Relaxed structures: PbSn2Te3

Films of PbSn2Te3 with (010) faces were cut to different thicknesses. Each has the bulk's composition, and bare surfaces. The in-plane lattice was held at the bulk's, and all atoms relaxed.

PbSn2Te3 (Immm), relaxed in HSE06:
{"group": "Immm", "cell": {"a": 4.533, "b": 6.411, "c": 13.612}, "sites": [["Pb", "2a", 0, 0, 0], ["Sn", "4i", 0, 0, 0.3343], ["Te", "2d", 0, 0.5, 0], ["Te", "4j", 0, 0.5, 0.3286]]}

The (010) surface of PbSn2Te3 (Immm), 6.3 Å film, relaxed in HSE06:
12
Lattice="13.5896 0 0 0 4.5406 0 0 0 16.1705" pbc="T T F"
Te 0 0 6.492
Te 4.474 0 6.526
Te 9.116 0 6.526
Sn 2.227 2.27 6.744
Pb 6.795 2.27 6.698
Sn 11.362 2.27 6.744
Sn 4.568 0 9.426
Sn 9.022 0 9.426
Pb 0 0 9.473
Te 2.321 2.27 9.644
Te 11.268 2.27 9.644
Te 6.795 2.27 9.679

The (010) surface of PbSn2Te3 (Immm), 6.3 Å film, relaxed in PBEsol:
12
Lattice="13.4664 0 0 0 4.4833 0 0 0 16.1705" pbc="T T F"
Te 0 0 6.465
Te 4.427 0 6.492
Te 9.039 0 6.492
Pb 6.733 2.242 6.725
Sn 2.207 2.242 6.774
Sn 11.259 2.242 6.774
Pb 0 0 9.446
Sn 4.526 0 9.397
Sn 8.94 0 9.397
Te 2.306 2.242 9.678
Te 6.733 2.242 9.705
Te 11.161 2.242 9.678

The (010) surface of PbSn2Te3 (Immm), 6.3 Å film, relaxed in r2SCAN:
12
Lattice="13.6429 0 0 0 4.5412 0 0 0 16.1705" pbc="T T F"
Te 0 0 6.488
Te 4.491 0 6.525
Te 9.152 0 6.525
Sn 2.235 2.271 6.737
Pb 6.821 2.271 6.692
Sn 11.408 2.271 6.737
Sn 4.586 0 9.433
Sn 9.057 0 9.433
Pb 0 0 9.478
Te 2.331 2.271 9.645
Te 11.312 2.271 9.645
Te 6.821 2.271 9.683

The (010) surface of PbSn2Te3 (Immm), 9.5 Å film, relaxed in HSE06:
18
Lattice="13.5896 0 0 0 4.5406 0 0 0 19.341" pbc="T T F"
Te 0 0 6.484
Te 4.464 0 6.546
Te 9.125 0 6.546
Sn 2.24 2.27 6.635
Pb 6.795 2.27 6.573
Sn 11.35 2.27 6.635
Pb 0 0 9.67
Sn 4.558 0 9.67
Sn 9.031 0 9.67
Te 2.329 2.27 9.67
Te 6.795 2.27 9.67
Te 11.261 2.27 9.67
Sn 2.24 2.27 12.706
Sn 11.35 2.27 12.706
Te 4.464 0 12.795
Te 9.125 0 12.795
Pb 6.795 2.27 12.768
Te 0 0 12.857

The (010) surface of PbSn2Te3 (Immm), 9.5 Å film, relaxed in PBEsol:
18
Lattice="13.4664 0 0 0 4.4833 0 0 0 19.341" pbc="T T F"
Te 0 0 6.508
Te 4.421 0 6.577
Te 9.045 0 6.577
Pb 6.733 2.242 6.593
Sn 2.217 2.242 6.658
Sn 11.25 2.242 6.658
Pb 0 0 9.67
Sn 4.519 0 9.67
Sn 8.947 0 9.67
Te 2.31 2.242 9.67
Te 6.733 2.242 9.67
Te 11.157 2.242 9.67
Sn 2.217 2.242 12.683
Pb 6.733 2.242 12.748
Sn 11.25 2.242 12.683
Te 0 0 12.833
Te 4.421 0 12.764
Te 9.045 0 12.764

The (010) surface of PbSn2Te3 (Immm), 9.5 Å film, relaxed in r2SCAN:
18
Lattice="13.6429 0 0 0 4.5412 0 0 0 19.341" pbc="T T F"
Te 0 0 6.478
Te 4.481 0 6.541
Te 9.162 0 6.541
Sn 2.248 2.271 6.629
Pb 6.821 2.271 6.564
Sn 11.395 2.271 6.629
Pb 0 0 9.67
Sn 4.577 0 9.67
Sn 9.066 0 9.67
Te 2.338 2.271 9.67
Te 6.821 2.271 9.67
Te 11.305 2.271 9.67
Sn 2.248 2.271 12.712
Sn 11.395 2.271 12.712
Te 4.481 0 12.8
Te 9.162 0 12.8
Pb 6.821 2.271 12.777
Te 0 0 12.863

The (010) surface of PbSn2Te3 (Immm), 12.7 Å film, relaxed in HSE06:
24
Lattice="13.5896 0 0 0 4.5406 0 0 0 22.5115" pbc="T T F"
Te 0 0 6.392
Te 4.47 0 6.433
Te 9.119 0 6.433
Sn 2.218 2.27 6.642
Pb 6.795 2.27 6.565
Sn 11.372 2.27 6.642
Sn 4.553 0 9.386
Sn 9.036 0 9.386
Pb 0 0 9.452
Te 2.323 2.27 9.583
Te 6.795 2.27 9.583
Te 11.267 2.27 9.583
Te 0 0 12.929
Te 4.472 0 12.929
Te 9.118 0 12.929
Sn 2.241 2.27 13.126
Pb 6.795 2.27 13.059
Sn 11.348 2.27 13.126
Pb 0 0 15.947
Sn 4.577 0 15.869
Sn 9.013 0 15.869
Te 2.324 2.27 16.078
Te 6.795 2.27 16.12
Te 11.265 2.27 16.078

The (010) surface of PbSn2Te3 (Immm), 12.7 Å film, relaxed in PBEsol:
24
Lattice="13.4664 0 0 0 4.4833 0 0 0 22.5115" pbc="T T F"
Te 0 0 6.444
Te 4.421 0 6.492
Te 9.046 0 6.492
Pb 6.733 2.242 6.635
Sn 2.202 2.242 6.736
Sn 11.265 2.242 6.736
Pb 0 0 9.514
Sn 4.514 0 9.47
Sn 8.953 0 9.47
Te 2.307 2.242 9.692
Te 6.733 2.242 9.657
Te 11.16 2.242 9.692
Te 4.426 0 12.82
Te 9.04 0 12.82
Te 0 0 12.854
Sn 2.22 2.242 13.042
Pb 6.733 2.242 12.997
Sn 11.247 2.242 13.042
Sn 4.531 0 15.776
Sn 8.935 0 15.776
Pb 0 0 15.876
Te 2.312 2.242 16.019
Te 11.154 2.242 16.019
Te 6.733 2.242 16.068

The (010) surface of PbSn2Te3 (Immm), 12.7 Å film, relaxed in r2SCAN:
24
Lattice="13.6429 0 0 0 4.5412 0 0 0 22.5115" pbc="T T F"
Te 0 0 6.385
Te 4.487 0 6.427
Te 9.156 0 6.427
Sn 2.225 2.271 6.634
Pb 6.821 2.271 6.555
Sn 11.418 2.271 6.634
Sn 4.571 0 9.389
Sn 9.072 0 9.389
Pb 0 0 9.462
Te 2.333 2.271 9.584
Te 6.821 2.271 9.585
Te 11.31 2.271 9.584
Te 0 0 12.927
Te 4.489 0 12.928
Te 9.154 0 12.928
Pb 6.821 2.271 13.05
Sn 2.25 2.271 13.122
Sn 11.393 2.271 13.122
Sn 4.597 0 15.878
Sn 9.046 0 15.878
Pb 0 0 15.957
Te 2.334 2.271 16.084
Te 6.821 2.271 16.127
Te 11.309 2.271 16.084

The (010) surface of PbSn2Te3 (Immm), 15.9 Å film, relaxed in HSE06:
30
Lattice="13.5896 0 0 0 4.5406 0 0 0 25.682" pbc="T T F"
Te 0 0 6.42
Te 4.465 0 6.49
Te 9.124 0 6.49
Pb 6.795 2.27 6.54
Sn 2.228 2.27 6.626
Sn 11.361 2.27 6.626
Pb 0 0 9.538
Sn 4.555 0 9.516
Sn 9.035 0 9.516
Te 2.325 2.27 9.609
Te 6.795 2.27 9.586
Te 11.264 2.27 9.609
Te 0 0 12.841
Te 4.464 0 12.841
Te 9.126 0 12.841
Sn 2.261 2.27 12.841
Pb 6.795 2.27 12.841
Sn 11.329 2.27 12.841
Pb 0 0 16.144
Te 2.325 2.27 16.073
Te 6.795 2.27 16.096
Te 11.264 2.27 16.073
Sn 4.555 0 16.166
Sn 9.035 0 16.166
Sn 2.228 2.27 19.056
Pb 6.795 2.27 19.142
Sn 11.361 2.27 19.056
Te 4.465 0 19.192
Te 9.124 0 19.192
Te 0 0 19.262

The (010) surface of PbSn2Te3 (Immm), 15.9 Å film, relaxed in PBEsol:
30
Lattice="13.4664 0 0 0 4.4833 0 0 0 25.682" pbc="T T F"
Te 0 0 6.469
Te 4.421 0 6.555
Te 9.046 0 6.555
Pb 6.733 2.242 6.602
Sn 2.21 2.242 6.694
Sn 11.257 2.242 6.694
Pb 0 0 9.578
Sn 4.515 0 9.583
Sn 8.951 0 9.583
Te 6.733 2.242 9.64
Te 2.307 2.242 9.673
Te 11.16 2.242 9.673
Te 0 0 12.841
Te 4.422 0 12.841
Te 9.045 0 12.841
Sn 2.228 2.242 12.841
Pb 6.733 2.242 12.841
Sn 11.238 2.242 12.841
Te 2.307 2.242 16.009
Te 6.733 2.242 16.042
Te 11.16 2.242 16.009
Pb 0 0 16.104
Sn 4.515 0 16.099
Sn 8.951 0 16.099
Sn 2.21 2.242 18.988
Sn 11.257 2.242 18.988
Te 4.421 0 19.127
Te 9.046 0 19.127
Pb 6.733 2.242 19.08
Te 0 0 19.213

The (010) surface of PbSn2Te3 (Immm), 15.9 Å film, relaxed in r2SCAN:
30
Lattice="13.6429 0 0 0 4.5412 0 0 0 25.682" pbc="T T F"
Te 0 0 6.407
Te 4.482 0 6.479
Te 9.161 0 6.479
Pb 6.821 2.271 6.524
Sn 2.237 2.271 6.612
Sn 11.406 2.271 6.612
Pb 0 0 9.535
Sn 4.573 0 9.513
Sn 9.07 0 9.513
Te 2.335 2.271 9.605
Te 6.821 2.271 9.581
Te 11.308 2.271 9.605
Te 0 0 12.841
Te 4.481 0 12.841
Te 9.162 0 12.841
Sn 2.27 2.271 12.841
Pb 6.821 2.271 12.841
Sn 11.373 2.271 12.841
Pb 0 0 16.147
Te 2.335 2.271 16.077
Te 6.821 2.271 16.101
Te 11.308 2.271 16.077
Sn 4.573 0 16.168
Sn 9.07 0 16.168
Sn 2.237 2.271 19.07
Sn 11.406 2.271 19.07
Te 4.482 0 19.203
Te 9.161 0 19.203
Pb 6.821 2.271 19.158
Te 0 0 19.275
